Relaxed structures: MgScTi2N

In MgScTi2N, every Ti atom was replaced by V, Zr or Hf. Each began in the structure of MgScTi2N, and the atoms and the lattice relaxed within its symmetry.

MgScTi2N (P4/mmm), relaxed in PBEsol (our DFT code):
{"group": "P4/mmm", "cell": {"a": 4.175, "c": 4.411}, "sites": [["Mg", "1c", 0.5, 0.5, 0], ["N", "1b", 0, 0, 0.5], ["Sc", "1a", 0, 0, 0], ["Ti", "2e", 0, 0.5, 0.5]]}

MgScTi2N (P4/mmm), relaxed in LDA (Quantum ESPRESSO):
{"group": "P4/mmm", "cell": {"a": 4.135, "c": 4.364}, "sites": [["Mg", "1c", 0.5, 0.5, 0], ["N", "1b", 0, 0, 0.5], ["Sc", "1a", 0, 0, 0], ["Ti", "2e", 0, 0.5, 0.5]]}

MgScTi2N (P4/mmm), relaxed in r2SCAN+SOC (our DFT code):
{"group": "P4/mmm", "cell": {"a": 4.205, "c": 4.444}, "sites": [["Mg", "1c", 0.5, 0.5, 0], ["N", "1b", 0, 0, 0.5], ["Sc", "1a", 0, 0, 0], ["Ti", "2e", 0, 0.5, 0.5]]}

MgScTi2N (P4/mmm), relaxed in MS-PBEl (VASP):
{"group": "P4/mmm", "cell": {"a": 4.226, "c": 4.482}, "sites": [["Mg", "1c", 0.5, 0.5, 0], ["N", "1b", 0, 0, 0.5], ["Sc", "1a", 0, 0, 0], ["Ti", "2e", 0, 0.5, 0.5]]}

MgScTi2N (P4/mmm), relaxed in HSE06 (our DFT code):
{"group": "P4/mmm", "cell": {"a": 4.185, "c": 4.428}, "sites": [["Mg", "1c", 0.5, 0.5, 0], ["N", "1b", 0, 0, 0.5], ["Sc", "1a", 0, 0, 0], ["Ti", "2e", 0, 0.5, 0.5]]}

MgScTi2N (P4/mmm), relaxed in optB88-vdW (CP2K):
{"group": "P4/mmm", "cell": {"a": 4.213, "c": 4.445}, "sites": [["Mg", "1c", 0.5, 0.5, 0], ["N", "1b", 0, 0, 0.5], ["Sc", "1a", 0, 0, 0], ["Ti", "2e", 0, 0.5, 0.5]]}

MgScV2N (P4/mmm), unstable to distortion according to a learned potential, relaxed in PBEsol (our DFT code):
{"group": "P4/mmm", "cell": {"a": 3.962, "c": 4.436}, "sites": [["Mg", "1c", 0.5, 0.5, 0], ["N", "1b", 0, 0, 0.5], ["Sc", "1a", 0, 0, 0], ["V", "2e", 0, 0.5, 0.5]]}

MgScV2N (P4/mmm), unstable to distortion according to a learned potential, relaxed in LDA (Quantum ESPRESSO):
{"group": "P4/mmm", "cell": {"a": 3.926, "c": 4.387}, "sites": [["Mg", "1c", 0.5, 0.5, 0], ["N", "1b", 0, 0, 0.5], ["Sc", "1a", 0, 0, 0], ["V", "2e", 0, 0.5, 0.5]]}

MgScV2N (P4/mmm), unstable to distortion according to a learned potential, relaxed in r2SCAN+SOC (our DFT code):
{"group": "P4/mmm", "cell": {"a": 3.982, "c": 4.485}, "sites": [["Mg", "1c", 0.5, 0.5, 0], ["N", "1b", 0, 0, 0.5], ["Sc", "1a", 0, 0, 0], ["V", "2e", 0, 0.5, 0.5]]}

MgScV2N (P4/mmm), unstable to distortion according to a learned potential, relaxed in MS-PBEl (VASP):
{"group": "P4/mmm", "cell": {"a": 4.004, "c": 4.523}, "sites": [["Mg", "1c", 0.5, 0.5, 0], ["N", "1b", 0, 0, 0.5], ["Sc", "1a", 0, 0, 0], ["V", "2e", 0, 0.5, 0.5]]}

MgScV2N (P4/mmm), unstable to distortion according to a learned potential, relaxed in HSE06 (our DFT code):
{"group": "P4/mmm", "cell": {"a": 3.949, "c": 4.491}, "sites": [["Mg", "1c", 0.5, 0.5, 0], ["N", "1b", 0, 0, 0.5], ["Sc", "1a", 0, 0, 0], ["V", "2e", 0, 0.5, 0.5]]}

MgScV2N (P4/mmm), unstable to distortion according to a learned potential, relaxed in optB88-vdW (CP2K):
{"group": "P4/mmm", "cell": {"a": 4.001, "c": 4.479}, "sites": [["Mg", "1c", 0.5, 0.5, 0], ["N", "1b", 0, 0, 0.5], ["Sc", "1a", 0, 0, 0], ["V", "2e", 0, 0.5, 0.5]]}

MgScZr2N (P4/mmm), relaxed in PBEsol (our DFT code):
{"group": "P4/mmm", "cell": {"a": 4.483, "c": 4.443}, "sites": [["Mg", "1c", 0.5, 0.5, 0], ["N", "1b", 0, 0, 0.5], ["Sc", "1a", 0, 0, 0], ["Zr", "2e", 0, 0.5, 0.5]]}

MgScZr2N (P4/mmm), relaxed in LDA (Quantum ESPRESSO):
{"group": "P4/mmm", "cell": {"a": 4.448, "c": 4.394}, "sites": [["Mg", "1c", 0.5, 0.5, 0], ["N", "1b", 0, 0, 0.5], ["Sc", "1a", 0, 0, 0], ["Zr", "2e", 0, 0.5, 0.5]]}

MgScZr2N (P4/mmm), relaxed in r2SCAN+SOC (our DFT code):
{"group": "P4/mmm", "cell": {"a": 4.521, "c": 4.481}, "sites": [["Mg", "1c", 0.5, 0.5, 0], ["N", "1b", 0, 0, 0.5], ["Sc", "1a", 0, 0, 0], ["Zr", "2e", 0, 0.5, 0.5]]}

MgScZr2N (P4/mmm), relaxed in MS-PBEl (VASP):
{"group": "P4/mmm", "cell": {"a": 4.527, "c": 4.52}, "sites": [["Mg", "1c", 0.5, 0.5, 0], ["N", "1b", 0, 0, 0.5], ["Sc", "1a", 0, 0, 0], ["Zr", "2e", 0, 0.5, 0.5]]}

MgScZr2N (P4/mmm), relaxed in HSE06 (our DFT code):
{"group": "P4/mmm", "cell": {"a": 4.503, "c": 4.474}, "sites": [["Mg", "1c", 0.5, 0.5, 0], ["N", "1b", 0, 0, 0.5], ["Sc", "1a", 0, 0, 0], ["Zr", "2e", 0, 0.5, 0.5]]}

MgScZr2N (P4/mmm), relaxed in optB88-vdW (CP2K):
{"group": "P4/mmm", "cell": {"a": 4.522, "c": 4.479}, "sites": [["Mg", "1c", 0.5, 0.5, 0], ["N", "1b", 0, 0, 0.5], ["Sc", "1a", 0, 0, 0], ["Zr", "2e", 0, 0.5, 0.5]]}

MgScHf2N (P4/mmm), relaxed in PBEsol (our DFT code):
{"group": "P4/mmm", "cell": {"a": 4.419, "c": 4.458}, "sites": [["Hf", "2e", 0, 0.5, 0.5], ["Mg", "1c", 0.5, 0.5, 0], ["N", "1b", 0, 0, 0.5], ["Sc", "1a", 0, 0, 0]]}

MgScHf2N (P4/mmm), relaxed in LDA (Quantum ESPRESSO):
{"group": "P4/mmm", "cell": {"a": 4.378, "c": 4.408}, "sites": [["Hf", "2e", 0, 0.5, 0.5], ["Mg", "1c", 0.5, 0.5, 0], ["N", "1b", 0, 0, 0.5], ["Sc", "1a", 0, 0, 0]]}

MgScHf2N (P4/mmm), relaxed in r2SCAN+SOC (our DFT code):
{"group": "P4/mmm", "cell": {"a": 4.442, "c": 4.494}, "sites": [["Hf", "2e", 0, 0.5, 0.5], ["Mg", "1c", 0.5, 0.5, 0], ["N", "1b", 0, 0, 0.5], ["Sc", "1a", 0, 0, 0]]}

MgScHf2N (P4/mmm), relaxed in MS-PBEl (VASP):
{"group": "P4/mmm", "cell": {"a": 4.438, "c": 4.537}, "sites": [["Hf", "2e", 0, 0.5, 0.5], ["Mg", "1c", 0.5, 0.5, 0], ["N", "1b", 0, 0, 0.5], ["Sc", "1a", 0, 0, 0]]}

MgScHf2N (P4/mmm), relaxed in HSE06 (our DFT code):
{"group": "P4/mmm", "cell": {"a": 4.451, "c": 4.48}, "sites": [["Hf", "2e", 0, 0.5, 0.5], ["Mg", "1c", 0.5, 0.5, 0], ["N", "1b", 0, 0, 0.5], ["Sc", "1a", 0, 0, 0]]}

MgScHf2N (P4/mmm), relaxed in optB88-vdW (CP2K):
{"group": "P4/mmm", "cell": {"a": 4.443, "c": 4.505}, "sites": [["Hf", "2e", 0, 0.5, 0.5], ["Mg", "1c", 0.5, 0.5, 0], ["N", "1b", 0, 0, 0.5], ["Sc", "1a", 0, 0, 0]]}

MgScZr2N (P4/mmm), held on the lattice of MgScTi2N, relaxed in r2SCAN (our DFT code):
{"group": "P4/mmm", "cell": {"a": 4.205, "c": 4.445}, "sites": [["Mg", "1c", 0.5, 0.5, 0], ["N", "1b", 0, 0, 0.5], ["Sc", "1a", 0, 0, 0], ["Zr", "2e", 0, 0.5, 0.5]]}

MgScZr2N (P4/mmm), held on the lattice of MgScTi2N, relaxed in PBEsol (our DFT code):
{"group": "P4/mmm", "cell": {"a": 4.174, "c": 4.411}, "sites": [["Mg", "1c", 0.5, 0.5, 0], ["N", "1b", 0, 0, 0.5], ["Sc", "1a", 0, 0, 0], ["Zr", "2e", 0, 0.5, 0.5]]}

MgScZr2N (P4/mmm), held on the lattice of MgScTi2N, relaxed in LDA (Quantum ESPRESSO):
{"group": "P4/mmm", "cell": {"a": 4.134, "c": 4.365}, "sites": [["Mg", "1c", 0.5, 0.5, 0], ["N", "1b", 0, 0, 0.5], ["Sc", "1a", 0, 0, 0], ["Zr", "2e", 0, 0.5, 0.5]]}

MgScZr2N (P4/mmm), held on the lattice of MgScTi2N, relaxed in r2SCAN+SOC (our DFT code):
{"group": "P4/mmm", "cell": {"a": 4.205, "c": 4.444}, "sites": [["Mg", "1c", 0.5, 0.5, 0], ["N", "1b", 0, 0, 0.5], ["Sc", "1a", 0, 0, 0], ["Zr", "2e", 0, 0.5, 0.5]]}

MgScZr2N (P4/mmm), held on the lattice of MgScTi2N, relaxed in MS-PBEl (VASP):
{"group": "P4/mmm", "cell": {"a": 4.226, "c": 4.482}, "sites": [["Mg", "1c", 0.5, 0.5, 0], ["N", "1b", 0, 0, 0.5], ["Sc", "1a", 0, 0, 0], ["Zr", "2e", 0, 0.5, 0.5]]}

MgScZr2N (P4/mmm), held on the lattice of MgScTi2N, relaxed in HSE06 (our DFT code):
{"group": "P4/mmm", "cell": {"a": 4.185, "c": 4.428}, "sites": [["Mg", "1c", 0.5, 0.5, 0], ["N", "1b", 0, 0, 0.5], ["Sc", "1a", 0, 0, 0], ["Zr", "2e", 0, 0.5, 0.5]]}

MgScZr2N (P4/mmm), held on the lattice of MgScTi2N, relaxed in optB88-vdW (CP2K):
{"group": "P4/mmm", "cell": {"a": 4.213, "c": 4.445}, "sites": [["Mg", "1c", 0.5, 0.5, 0], ["N", "1b", 0, 0, 0.5], ["Sc", "1a", 0, 0, 0], ["Zr", "2e", 0, 0.5, 0.5]]}
